Relaxed structures: Ti2CN

In Ti2CN, every Ti atom was replaced by Zr or Hf. Each began in the structure of Ti2CN, and the atoms and the lattice relaxed within its symmetry.

Zr2CN (P4/mmm), held on the lattice of Ti2CN, relaxed in PBEsol (VASP):
{"group": "P4/mmm", "cell": {"a": 3.003, "c": 4.249}, "sites": [["C", "1d", 0.5, 0.5, 0.5], ["N", "1a", 0, 0, 0], ["Zr", "1b", 0, 0, 0.5], ["Zr", "1c", 0.5, 0.5, 0]]}

Zr2CN (P4/mmm), held on the lattice of Ti2CN, relaxed in r2SCAN (VASP):
{"group": "P4/mmm", "cell": {"a": 3.028, "c": 4.284}, "sites": [["C", "1d", 0.5, 0.5, 0.5], ["N", "1a", 0, 0, 0], ["Zr", "1b", 0, 0, 0.5], ["Zr", "1c", 0.5, 0.5, 0]]}
